Relaxed structures: TaN

Biaxial strain was applied to TaN in the (0001) plane. Positive strain is tensile. The atoms and the rest of the lattice relaxed, so that the only stress is the imposed one.

TaN (P-6m2), -2.4% biaxial strain in the (0001) plane, relaxed in PBEsol:
{"group": "P-6m2", "cell": {"a": 2.854, "c": 2.898}, "sites": [["N", "1e", "2/3", "1/3", 0], ["Ta", "1b", 0, 0, 0.5]]}

TaN (P-6m2), -1.2% biaxial strain in the (0001) plane, relaxed in PBEsol:
{"group": "P-6m2", "cell": {"a": 2.889, "c": 2.884}, "sites": [["N", "1e", "2/3", "1/3", 0], ["Ta", "1b", 0, 0, 0.5]]}

TaN (P-6m2), +1.2% biaxial strain in the (0001) plane, relaxed in PBEsol:
{"group": "P-6m2", "cell": {"a": 2.959, "c": 2.858}, "sites": [["N", "1e", "2/3", "1/3", 0], ["Ta", "1b", 0, 0, 0.5]]}

TaN (P-6m2), +2.4% biaxial strain in the (0001) plane, relaxed in PBEsol:
{"group": "P-6m2", "cell": {"a": 2.994, "c": 2.847}, "sites": [["N", "1e", "2/3", "1/3", 0], ["Ta", "1b", 0, 0, 0.5]]}

TaN (P-6m2), +2.4% biaxial strain in the (0001) plane, other dimensions held, relaxed in PBEsol:
{"group": "P-6m2", "cell": {"a": 2.994, "c": 2.871}, "sites": [["N", "1e", "2/3", "1/3", 0], ["Ta", "1b", 0, 0, 0.5]]}
